Tetragonal YZr2Zn from first principles

The starting structure is a calculated one from the Alexandria database (agm003184706).

How was it computed?
We optimised the atoms and lattice with plane-wave r2SCAN in our DFT code, keeping the symmetry. We then ran the hybrid HSE06 (our DFT code) on the result. For comparison we relaxed it with PBEsol (our DFT code) and the machine-learned potential PET-OMat-S.

Computing times, on virtual CPUs of a shared Intel Xeon server
Method | k-points | One run
r2SCAN (our DFT code) | 12×12×5 | 1.9 min on 1 CPU
r2SCAN (VASP) | 12×12×5 | not given
PBEsol (our DFT code) | 12×12×5 | 2.4 min on 1 CPU
r2SCAN+SOC (our DFT code) | 12×12×5 | 5 min on 1 CPU
HSE06 (our DFT code) | 11×11×5 | 2.4 min on 6 CPUs
PET-OMat-S | n/a | under 1 s on 1 CPU
One run is the wall time to compute the 4-atom cell from scratch, at fixed geometry with those k-points, plus any analysis of its bands, orbitals and charges, which differs between methods.

The Fermi velocity is from interpolated bands, which at times puts it 10 to 20% too low. HSE06 tends to make a metal's bands too wide and its moments too large, so a GGA is often nearer to measurement. The density of states is a broadened average over interpolated bands, and can be 20% or more from the value at the Fermi level itself.

Where are the atoms?
The crystal is tetragonal (P4mm). Its primitive cell in fractional coordinates:
a, b, c = 3.332, 3.332, 8.322 Å; α, β, γ = 90°, 90°, 90°
Zn 0.5 0.5 0.7555
Y 0 0 0.9941
Zr 0 0 0.5547
Zr 0.5 0.5 0.3026

What does the calculation predict?
Property | r2SCAN | HSE06 | PBEsol | PET-OMat-S
Formation energy (eV/atom) | −0.124 | n/a | −0.114 | −0.112
Volume per atom (Å³) | 23.09 | n/a | 22.01 | 23.01
Bulk modulus (GPa) | n/a | n/a | 78 | 67
Density of states at E_F (states/eV per atom) | 1.06 | 0.79 | 1.06 | n/a
Shear modulus (GPa) | n/a | n/a | 34 | 31
Debye temperature from elasticity (K) | n/a | n/a | 276 | 263
Highest phonon at Γ (cm⁻¹) | n/a | n/a | 180 | 162
Mean Fermi velocity (10⁵ m/s) | 2.2 | 2.5 | 2.4 | n/a

It has no band gap in r2SCAN, and the states at the Fermi level are mainly Zr d and Y d. It has none in HSE06 either.

What is known of its stability?
At 0 K, PBEsol finds no imaginary vibration at the zone centre, though PET-OMat-S finds a vibration that is very soft or unstable.